Relaxed structures: TiIr3

In TiIr3, one Ir atom in 24 was replaced by Mn, Cu or Ag. All runs used one cell of 32 atoms, in which the atoms and the lattice relaxed.

Mn substituting for Ir in TiIr3 (Pm-3m), 1 in 24, spin-polarized, relaxed in r2SCAN:
{"group": "P4/mmm", "cell": {"a": 7.728, "c": 7.649}, "sites": [["Ir", "1b", 0, 0, 0.5], ["Ir", "1c", 0.5, 0.5, 0], ["Ir", "1d", 0.5, 0.5, 0.5], ["Ir", "2e", 0, 0.5, 0.5], ["Ir", "2f", 0, 0.5, 0], ["Ir", "8s", 0, 0.2488, 0.2474], ["Ir", "8t", 0.2501, 0.5, 0.2505], ["Mn", "1a", 0, 0, 0], ["Ti", "4j", 0.2554, 0.2554, 0], ["Ti", "4k", 0.2488, 0.2488, 0.5]]}

Mn substituting for Ir in TiIr3 (Pm-3m), 1 in 24, spin-polarized, relaxed in PBEsol:
{"group": "P4/mmm", "cell": {"a": 7.682, "c": 7.615}, "sites": [["Ir", "1b", 0, 0, 0.5], ["Ir", "1c", 0.5, 0.5, 0], ["Ir", "1d", 0.5, 0.5, 0.5], ["Ir", "2e", 0, 0.5, 0.5], ["Ir", "2f", 0, 0.5, 0], ["Ir", "8s", 0, 0.248, 0.246], ["Ir", "8t", 0.2498, 0.5, 0.2505], ["Mn", "1a", 0, 0, 0], ["Ti", "4j", 0.2539, 0.2539, 0], ["Ti", "4k", 0.2488, 0.2488, 0.5]]}

Mn substituting for Ir in TiIr3 (Pm-3m), 1 in 24, spin-polarized, relaxed in HSE06:
{"group": "P4/mmm", "cell": {"a": 7.705, "c": 7.617}, "sites": [["Ir", "1b", 0, 0, 0.5], ["Ir", "1c", 0.5, 0.5, 0], ["Ir", "1d", 0.5, 0.5, 0.5], ["Ir", "2e", 0, 0.5, 0.5], ["Ir", "2f", 0, 0.5, 0], ["Ir", "8s", 0, 0.2498, 0.2487], ["Ir", "8t", 0.2506, 0.5, 0.2504], ["Mn", "1a", 0, 0, 0], ["Ti", "4j", 0.2569, 0.2569, 0], ["Ti", "4k", 0.2486, 0.2486, 0.5]]}

Cu substituting for Ir in TiIr3 (Pm-3m), 1 in 24, relaxed in r2SCAN:
{"group": "P4/mmm", "cell": {"a": 7.712, "c": 7.65}, "sites": [["Cu", "1a", 0, 0, 0], ["Ir", "1b", 0, 0, 0.5], ["Ir", "1c", 0.5, 0.5, 0], ["Ir", "1d", 0.5, 0.5, 0.5], ["Ir", "2e", 0, 0.5, 0.5], ["Ir", "2f", 0, 0.5, 0], ["Ir", "8s", 0, 0.2483, 0.2484], ["Ir", "8t", 0.2504, 0.5, 0.2496], ["Ti", "4j", 0.2522, 0.2522, 0], ["Ti", "4k", 0.2494, 0.2494, 0.5]]}

Cu substituting for Ir in TiIr3 (Pm-3m), 1 in 24, relaxed in PBEsol:
{"group": "P4/mmm", "cell": {"a": 7.674, "c": 7.619}, "sites": [["Cu", "1a", 0, 0, 0], ["Ir", "1b", 0, 0, 0.5], ["Ir", "1c", 0.5, 0.5, 0], ["Ir", "1d", 0.5, 0.5, 0.5], ["Ir", "2e", 0, 0.5, 0.5], ["Ir", "2f", 0, 0.5, 0], ["Ir", "8s", 0, 0.2484, 0.2486], ["Ir", "8t", 0.2503, 0.5, 0.2496], ["Ti", "4j", 0.2519, 0.2519, 0], ["Ti", "4k", 0.2494, 0.2494, 0.5]]}

Cu substituting for Ir in TiIr3 (Pm-3m), 1 in 24, relaxed in HSE06:
{"group": "P4/mmm", "cell": {"a": 7.682, "c": 7.618}, "sites": [["Cu", "1a", 0, 0, 0], ["Ir", "1b", 0, 0, 0.5], ["Ir", "1c", 0.5, 0.5, 0], ["Ir", "1d", 0.5, 0.5, 0.5], ["Ir", "2e", 0, 0.5, 0.5], ["Ir", "2f", 0, 0.5, 0], ["Ir", "8s", 0, 0.2488, 0.2487], ["Ir", "8t", 0.2507, 0.5, 0.2497], ["Ti", "4j", 0.253, 0.253, 0], ["Ti", "4k", 0.2491, 0.2491, 0.5]]}

Ag substituting for Ir in TiIr3 (Pm-3m), 1 in 24, relaxed in r2SCAN:
{"group": "P4/mmm", "cell": {"a": 7.727, "c": 7.691}, "sites": [["Ag", "1a", 0, 0, 0], ["Ir", "1b", 0, 0, 0.5], ["Ir", "1c", 0.5, 0.5, 0], ["Ir", "1d", 0.5, 0.5, 0.5], ["Ir", "2e", 0, 0.5, 0.5], ["Ir", "2f", 0, 0.5, 0], ["Ir", "8s", 0, 0.2512, 0.2527], ["Ir", "8t", 0.2505, 0.5, 0.2497], ["Ti", "4j", 0.2554, 0.2554, 0], ["Ti", "4k", 0.2495, 0.2495, 0.5]]}

Ag substituting for Ir in TiIr3 (Pm-3m), 1 in 24, relaxed in PBEsol:
{"group": "P4/mmm", "cell": {"a": 7.688, "c": 7.659}, "sites": [["Ag", "1a", 0, 0, 0], ["Ir", "1b", 0, 0, 0.5], ["Ir", "1c", 0.5, 0.5, 0], ["Ir", "1d", 0.5, 0.5, 0.5], ["Ir", "2e", 0, 0.5, 0.5], ["Ir", "2f", 0, 0.5, 0], ["Ir", "8s", 0, 0.2511, 0.2527], ["Ir", "8t", 0.2504, 0.5, 0.2497], ["Ti", "4j", 0.255, 0.255, 0], ["Ti", "4k", 0.2496, 0.2496, 0.5]]}

Ag substituting for Ir in TiIr3 (Pm-3m), 1 in 24, relaxed in HSE06:
{"group": "P4/mmm", "cell": {"a": 7.697, "c": 7.655}, "sites": [["Ag", "1a", 0, 0, 0], ["Ir", "1b", 0, 0, 0.5], ["Ir", "1c", 0.5, 0.5, 0], ["Ir", "1d", 0.5, 0.5, 0.5], ["Ir", "2e", 0, 0.5, 0.5], ["Ir", "2f", 0, 0.5, 0], ["Ir", "8s", 0, 0.2513, 0.2525], ["Ir", "8t", 0.2507, 0.5, 0.2497], ["Ti", "4j", 0.256, 0.256, 0], ["Ti", "4k", 0.2491, 0.2491, 0.5]]}
